Computed properties of CdSnZn2Te4 (Pmm2)

This crystal was derived from CdHgZn2Te4 (Pmm2; itself made from HgZnTe2 by substitution) by replacing Hg by Sn.

How was it computed?
We optimised the atoms and lattice with plane-wave PBE in GPAW, keeping the symmetry. We then ran the hybrid HSE06 (VASP) on the result. For comparison we relaxed it with the machine-learned potential PET-MAD-S 1.6.

Computing times, on virtual CPUs of a shared server
Method | k-points | One run
PBE (GPAW) | 6×3×4 | 3 min on 2 CPUs
GLLB-SC (GPAW) | 6×3×4 | 1.9 min on 2 CPUs
HSE06 (VASP) | 3×2×2 | not given
PET-MAD-S 1.6 | n/a | under 1 s on 1 CPU
One run is the wall time to compute the 8-atom cell from scratch, at fixed geometry with those k-points, plus any analysis of its bands, orbitals and charges, which differs between methods.

A machine-learned potential finds that this structure, once disturbed, distorts and gains at least 13 meV per atom. The HSE06 k-mesh misses a band edge, which was reached by a step of 0.50 eV along the PBE bands. Spin-orbit coupling is left out of the properties listed below, though the crystal holds Te. In PBE, the valence edge lies off the points of symmetry and was only roughly located, which at times puts the hole mass 10% or more off.

Where are the atoms?
The crystal is orthorhombic (Pmm2). Its primitive cell in extended XYZ format, in Å:
8
Lattice="4.5092 0 0 0 9.1795 0 0 0 6.7352" pbc="T T T"
Zn 2.255 2.437 3.375
Zn 2.255 6.743 3.375
Cd 0 4.59 0.049
Te 2.255 0 4.614
Te 0 2.428 1.908
Te 2.255 4.59 5.022
Te 0 6.751 1.908
Sn 0 0 6.689

What does the calculation predict?
Property | Method and value
Band gap (eV) | PBE gives 0.42, HSE06 gives 0.95
Formation energy (eV/atom) | PBE gives −0.308, PET-MAD-S 1.6 gives −0.386
Volume per atom (Å³) | PBE gives 34.85, PET-MAD-S 1.6 gives 34.06
Harmonic-mean hole mass (m_e) | PBE gives 0.63
Highest TO phonon at Γ (cm⁻¹) | PET-MAD-S 1.6 gives 169

In PBE the gap is indirect; the valence edge is mainly Te p.

What is known of its stability?
At 0 K, local-orbital LDA in the program CP2K finds no imaginary vibration at the zone centre, though PET-MAD-S 1.6 finds it unstable against strain.